Relaxed structures: Cs3As2Cl9

One point defect at a time was put into Cs3As2Cl9: Cs vacancy (site 1 of 2); Cs vacancy (site 2 of 2). The perfect cell has 28 atoms. Its lattice was held, and the atoms relaxed.

Cs3As2Cl9 (P-3m1), relaxed in r2SCAN:
{"group": "P-3m1", "cell": {"a": 7.45, "c": 9.035}, "sites": [["As", "2d", "1/3", "2/3", 0.1854], ["Cl", "3e", 0, 0.5, 0], ["Cl", "6i", 0.1817, 0.3633, 0.3267], ["Cs", "1a", 0, 0, 0], ["Cs", "2d", "1/3", "2/3", 0.6788]]}

A neutral Cs vacancy (site 1 of 2) in Cs3As2Cl9 (P-3m1), 28-atom cell, relaxed in r2SCAN:
{"group": "P-3m1", "cell": {"a": 7.45, "c": 18.07}, "sites": [["As", "2d", "1/3", "2/3", 0.4069], ["As", "2d", "1/3", "2/3", 0.9133], ["Cl", "3e", 0, 0.5, 0], ["Cl", "3f", 0, 0.5, 0.5], ["Cl", "6i", 0.182, 0.3639, 0.336], ["Cl", "6i", 0.1859, 0.3718, 0.8431], ["Cs", "1b", 0, 0, 0.5], ["Cs", "2d", "1/3", "2/3", 0.1562], ["Cs", "2d", "1/3", "2/3", 0.6637]]}

A neutral Cs vacancy (site 1 of 2) in Cs3As2Cl9 (P-3m1), 28-atom cell, relaxed in PBEsol:
{"group": "P-3m1", "cell": {"a": 7.335, "c": 17.853}, "sites": [["As", "2d", "1/3", "2/3", 0.4087], ["As", "2d", "1/3", "2/3", 0.9145], ["Cl", "3e", 0, 0.5, 0], ["Cl", "3f", 0, 0.5, 0.5], ["Cl", "6i", 0.1798, 0.3595, 0.3364], ["Cl", "6i", 0.1839, 0.3678, 0.8425], ["Cs", "1b", 0, 0, 0.5], ["Cs", "2d", "1/3", "2/3", 0.1575], ["Cs", "2d", "1/3", "2/3", 0.6659]]}

A neutral Cs vacancy (site 2 of 2) in Cs3As2Cl9 (P-3m1), 28-atom cell, relaxed in r2SCAN:
27
Lattice="7.4498 0 0 -3.7249 6.4517 0 0 0 18.0697" pbc="T T T"
As 3.726 2.15 1.79
Cl 2.068 1.193 2.918
Cl 5.383 1.193 2.918
Cl 3.726 4.064 2.918
Cl -0.001 2.356 6.12
Cl -1.685 5.274 6.12
Cl 1.684 5.274 6.12
Cs 3.724 2.151 6.159
As -0.001 4.301 7.328
Cs -0.001 0 9.106
Cl 3.724 0.035 9.085
Cl 1.892 3.209 9.085
Cl 5.557 3.209 9.085
As 3.724 2.151 10.699
Cl 2.028 1.171 12.001
Cl 5.421 1.171 12.001
Cl 3.725 4.11 12.001
Cs 0 4.301 11.987
Cs 3.725 2.15 15.088
Cl 0 2.358 15.129
Cl -1.683 5.273 15.129
Cl 1.683 5.273 15.129
As 0 4.301 16.491
Cl -1.755 3.287 17.913
Cl 1.756 3.287 17.913
Cl 0 6.328 17.913
Cs 0.001 0 18.024

A neutral Cs vacancy (site 2 of 2) in Cs3As2Cl9 (P-3m1), 28-atom cell, relaxed in PBEsol:
27
Lattice="7.3347 0 0 -3.6673 6.352 0 0 0 17.8527" pbc="T T T"
Cs 0.001 0 0.001
As 3.668 2.117 1.665
Cl 2.015 1.163 2.836
Cl 5.321 1.163 2.836
Cl 3.668 4.026 2.836
Cs 3.667 2.118 5.986
Cl -0.001 2.291 6.073
Cl -1.684 5.207 6.073
Cl 1.683 5.207 6.073
As -0.001 4.235 7.294
Cs -0.001 0 8.981
Cl 3.667 0.028 8.977
Cl 1.857 3.163 8.977
Cl 5.476 3.163 8.977
As 3.667 2.118 10.549
Cl 1.976 1.141 11.859
Cl 5.358 1.141 11.859
Cl 3.667 4.07 11.859
Cs 0 4.235 11.877
Cs 3.668 2.117 14.903
Cl 0.001 2.305 14.96
Cl -1.67 5.199 14.961
Cl 1.671 5.199 14.96
As 0.001 4.234 16.314
Cl -1.782 3.205 17.732
Cl 1.783 3.205 17.732
Cl 0.001 6.293 17.732
